Relaxed structures: Pb6SeTe5

In Pb6SeTe5, every Pb atom was replaced by Sr or Sn. Each began in the structure of Pb6SeTe5, and the atoms and the lattice relaxed within its symmetry.

Pb6SeTe5 (C2/m), relaxed in PBEsol:
{"group": "C2/m", "cell": {"a": 7.821, "b": 13.548, "c": 7.828, "beta": 109.47}, "sites": [["Pb", "4i", 0.2395, 0.5, 0.2527], ["Pb", "8j", 0.2418, 0.3387, 0.7427], ["Se", "2d", 0, 0.5, 0.5], ["Te", "2a", 0, 0, 0], ["Te", "4g", 0, 0.3276, 0], ["Te", "4h", 0, 0.1651, 0.5]]}

Pb6SeTe5 (C2/m), relaxed in r2SCAN:
{"group": "C2/m", "cell": {"a": 7.931, "b": 13.74, "c": 7.936, "beta": 109.49}, "sites": [["Pb", "4i", 0.2404, 0.5, 0.2543], ["Pb", "8j", 0.2425, 0.3386, 0.7437], ["Se", "2d", 0, 0.5, 0.5], ["Te", "2a", 0, 0, 0], ["Te", "4g", 0, 0.3286, 0], ["Te", "4h", 0, 0.1655, 0.5]]}

Pb6SeTe5 (C2/m), relaxed in HSE06:
{"group": "C2/m", "cell": {"a": 7.916, "b": 13.704, "c": 7.908, "beta": 109.47}, "sites": [["Pb", "4i", 0.2408, 0.5, 0.254], ["Pb", "8j", 0.2426, 0.3385, 0.7437], ["Se", "2d", 0, 0.5, 0.5], ["Te", "2a", 0, 0, 0], ["Te", "4g", 0, 0.3287, 0], ["Te", "4h", 0, 0.1656, 0.5]]}

Sr6SeTe5 (C2/m), relaxed in PBEsol:
{"group": "C2/m", "cell": {"a": 8.013, "b": 13.874, "c": 8.008, "beta": 109.5}, "sites": [["Se", "2d", 0, 0.5, 0.5], ["Sr", "4i", 0.2408, 0.5, 0.2546], ["Sr", "8j", 0.2428, 0.3386, 0.7442], ["Te", "2a", 0, 0, 0], ["Te", "4g", 0, 0.3305, 0], ["Te", "4h", 0, 0.1664, 0.5]]}

Sn6SeTe5 (C2/m), relaxed in PBEsol:
{"group": "C2/m", "cell": {"a": 7.629, "b": 13.214, "c": 7.641, "beta": 109.43}, "sites": [["Se", "2d", 0, 0.5, 0.5], ["Sn", "4i", 0.24, 0.5, 0.2534], ["Sn", "8j", 0.2422, 0.3388, 0.743], ["Te", "2a", 0, 0, 0], ["Te", "4g", 0, 0.3278, 0], ["Te", "4h", 0, 0.1656, 0.5]]}

Sn6SeTe5 (C2/m), relaxed in HSE06:
{"group": "C2/m", "cell": {"a": 7.752, "b": 13.534, "c": 7.774, "beta": 109.7}, "sites": [["Se", "2d", 0, 0.5, 0.5], ["Sn", "4i", 0.2415, 0.5, 0.2653], ["Sn", "8j", 0.2458, 0.3375, 0.7493], ["Te", "2a", 0, 0, 0], ["Te", "4g", 0, 0.3254, 0], ["Te", "4h", 0, 0.1625, 0.5]]}

Sn6SeTe5 (C2/m), held on the lattice of Pb6SeTe5, relaxed in PBEsol:
{"group": "C2/m", "cell": {"a": 7.822, "b": 13.55, "c": 7.827, "beta": 109.48}, "sites": [["Se", "2d", 0, 0.5, 0.5], ["Sn", "4i", 0.2408, 0.5, 0.2575], ["Sn", "8j", 0.2435, 0.3384, 0.7453], ["Te", "2a", 0, 0, 0], ["Te", "4g", 0, 0.3283, 0], ["Te", "4h", 0, 0.1653, 0.5]]}

Sn6SeTe5 (C2/m), held on the lattice of Pb6SeTe5, relaxed in r2SCAN:
{"group": "C2/m", "cell": {"a": 7.932, "b": 13.742, "c": 7.935, "beta": 109.49}, "sites": [["Se", "2d", 0, 0.5, 0.5], ["Sn", "4i", 0.2426, 0.5, 0.2713], ["Sn", "8j", 0.2481, 0.3376, 0.7525], ["Te", "2a", 0, 0, 0], ["Te", "4g", 0, 0.3262, 0], ["Te", "4h", 0, 0.1635, 0.5]]}

Sn6SeTe5 (C2/m), held on the lattice of Pb6SeTe5, relaxed in HSE06:
{"group": "C2/m", "cell": {"a": 7.916, "b": 13.701, "c": 7.909, "beta": 109.46}, "sites": [["Se", "2d", 0, 0.5, 0.5], ["Sn", "4i", 0.2428, 0.5, 0.2689], ["Sn", "8j", 0.2474, 0.3376, 0.7512], ["Te", "2a", 0, 0, 0], ["Te", "4g", 0, 0.3263, 0], ["Te", "4h", 0, 0.1635, 0.5]]}
